Relaxed structures: Hf2Zr2C3N

In Hf2Zr2C3N, every Zr atom was replaced by Ti, Nb or Mo. Each began in the structure of Hf2Zr2C3N, and the atoms and the lattice relaxed within its symmetry.

Hf2Nb2C3N (R3m), held on the lattice of Hf2Zr2C3N, relaxed in LDA (VASP):
{"group": "R3m", "cell": {"a": 3.247, "c": 31.74}, "sites": [["C", "3a", 0, 0, 0.25], ["C", "3a", 0, 0, 0.5013], ["C", "3a", 0, 0, 0.7481], ["Hf", "3a", 0, 0, 0.1249], ["Hf", "3a", 0, 0, 0.6248], ["N", "3a", 0, 0, 0], ["Nb", "3a", 0, 0, 0.3755], ["Nb", "3a", 0, 0, 0.8754]]}
